Crystal record: Sr3ScMnO6 (C2/c)

The starting structure is that of Sr3ScNiO6 (R-3c), with Ni replaced by Mn.

Method
VASP relaxed the atoms and the lattice in PBE+U, with PBE PAW potentials (O, Sc_sv, Mn_pv, Sr_sv), a 520 eV cutoff, Gaussian smearing of 0.05 eV, U = 3.9 eV on Mn d and 4×4×4 k-points along the computed cell's own vectors. r2SCAN was run once at that geometry, with no U, from the same starting spins. The spins are collinear and spin–orbit coupling is left out, so no moment has an orbital part. An atom's moment is the part within a sphere round it, so the atoms' moments needn't add up to the cell's. In a test, such moments on V to Ni lay typically 0.2 to 0.4 μB from measured ordered moments. In a test, a search of spin orders like the one below ended with antiparallel spins for three in four known antiferromagnets, and with parallel ones for seven in eight ferromagnets.

Computing times, on virtual CPUs of a shared Intel Xeon server
Method | k-points | Work | Runs | Total CPU time
PBE+U (VASP) | 4×4×4 | 1 cell of 22 atoms, relaxed | 22 | 14 h
r2SCAN (VASP) | 4×4×4 | 1 cell of 22 atoms, fixed geometry | 1 | 95 min
A total includes any relaxation, mostly from another method's geometry, and further runs for band edges, spin states, other properties or references, whose cells and meshes can differ.

The PBE+U formation energy is against the pure elements, each relaxed by the same method but with no U on Mn. It includes the fitted corrections of Wang et al. (2021) that the Materials Project uses: −0.687 eV for each O and −1.668 eV for each Mn. In a test on known compounds, such values lay typically 0.05 eV per atom from measured enthalpies, and over 0.18 in one case of ten. It doesn't show whether the crystal is stable against other compounds.

Results
Net spin moment of the 22-atom cell: PBE+U gives 8.00 μB, r2SCAN gives 8.00 μB
Formation energy: PBE+U gives −3.087 eV/atom
Volume: PBE+U gives 14.10 Å³ per atom

In PBE+U the state given has parallel spins, and a gap at the computed k-points. Its spins started with sizes of 5 μB on Mn. The crystal was first relaxed from a start with parallel spins, and one other pattern of signs was then tried at that geometry. The first state was taken further. The other had antiparallel spins that cancel, and lay 26 meV per atom of Mn above it. An order that wasn't tried may lie lower. While the symmetry was kept, the lowest of these states had partly filled d levels and no gap. So it was relaxed again with no symmetry, which lets the d orbitals fill otherwise. That lowered it by 30 meV per atom, and gave the structure and values here. The orders weren't compared again. Any distortions of under 0.02 Å were then averaged out. The crystal started in the space group R-3c and ended in C2/c. That change may belong to this one state at 0 K, and need not be seen in a sample.

Structure
The crystal is monoclinic (C2/c). Its 22-atom cell in POSCAR format:
Sr3ScMnO6
1.0
5.0091 2.892 3.8635
-4.8285 2.8838 3.6301
0.0832 -5.6235 3.6301
O Sc Mn Sr
12 2 2 6
Direct
0.299 0.1093 0.9624
0.0945 0.9742 0.2855
0.9589 0.2791 0.0897
0.539 0.4096 0.2202
0.4034 0.2137 0.525
0.1989 0.5369 0.3899
0.6989 0.8889 0.0379
0.9034 0.024 0.7148
0.039 0.7192 0.9106
0.4589 0.5887 0.7801
0.799 0.4613 0.6104
0.5945 0.7845 0.4753
0.249 0.2539 0.2454
0.749 0.7443 0.7549
0.999 0.9991 0.0002
0.499 0.4991 0.5002
0.8819 0.614 0.2525
0.249 0.8854 0.6139
0.749 0.1129 0.3864
0.116 0.3842 0.7478
0.616 0.2467 0.8853
0.3819 0.7515 0.115

Spin moments in μB, in the same order of atoms:
PBE+U: 0.06 −0.01 −0.02 −0.02 −0.01 0.06 0.06 −0.01 −0.02 −0.02 0.06 −0.01 0.01 0.01 3.80 3.80 0.00 0.00 0.00 0.00 0.00 0.00
r2SCAN: 0.08 0.00 0.00 0.00 0.00 0.08 0.08 0.00 0.00 0.00 0.08 0.00 0.01 0.01 3.66 3.66 0.00 0.00 0.00 0.00 0.00 0.00